Relaxed structures: Zn3Bi2S2Cl8

Biaxial strain was applied to Zn3Bi2S2Cl8 in the (001) plane. Positive strain is tensile. The atoms and the rest of the lattice relaxed, so that the only stress is the imposed one.

Zn3Bi2S2Cl8 (C2/m), -0.5% biaxial strain in the (001) plane, relaxed in PBE+D3(BJ) (GPAW):
{"group": "C2/m", "cell": {"a": 12.327, "b": 7.178, "c": 8.995, "beta": 117.57}, "sites": [["Bi", "4i", 0.1311, 0, 0.4315], ["Cl", "4h", 0, 0.2575, 0.5], ["Cl", "4i", 0.0701, 0, 0.8633], ["Cl", "8j", 0.189, 0.2701, 0.2685], ["S", "4i", 0.1243, 0.5, 0.8818], ["Zn", "2b", 0, 0.5, 0], ["Zn", "4e", 0.25, 0.25, 0]]}

Zn3Bi2S2Cl8 (C2/m), -1% biaxial strain in the (001) plane, relaxed in PBE+D3(BJ) (GPAW):
{"group": "C2/m", "cell": {"a": 12.266, "b": 7.142, "c": 9.011, "beta": 117.27}, "sites": [["Bi", "4i", 0.1314, 0, 0.4315], ["Cl", "4h", 0, 0.2593, 0.5], ["Cl", "4i", 0.0698, 0, 0.8621], ["Cl", "8j", 0.1895, 0.2704, 0.2684], ["S", "4i", 0.1241, 0.5, 0.8809], ["Zn", "2b", 0, 0.5, 0], ["Zn", "4e", 0.25, 0.25, 0]]}

Zn3Bi2S2Cl8 (C2/m), -1.5% biaxial strain in the (001) plane, relaxed in PBE+D3(BJ) (GPAW):
{"group": "C2/m", "cell": {"a": 12.204, "b": 7.106, "c": 9.029, "beta": 116.99}, "sites": [["Bi", "4i", 0.1317, 0, 0.4314], ["Cl", "4h", 0, 0.261, 0.5], ["Cl", "4i", 0.0695, 0, 0.8609], ["Cl", "8j", 0.19, 0.2708, 0.2683], ["S", "4i", 0.1239, 0.5, 0.88], ["Zn", "2b", 0, 0.5, 0], ["Zn", "4e", 0.25, 0.25, 0]]}

Zn3Bi2S2Cl8 (C2/m), -1.5% biaxial strain in the (001) plane, other dimensions held, relaxed in PBE+D3(BJ) (GPAW):
{"group": "C2/m", "cell": {"a": 12.204, "b": 7.106, "c": 8.951, "beta": 117.52}, "sites": [["Bi", "4i", 0.1325, 0, 0.4339], ["Cl", "4h", 0, 0.2609, 0.5], ["Cl", "4i", 0.07, 0, 0.863], ["Cl", "8j", 0.1892, 0.2703, 0.2671], ["S", "4i", 0.1229, 0.5, 0.8782], ["Zn", "2b", 0, 0.5, 0], ["Zn", "4e", 0.25, 0.25, 0]]}
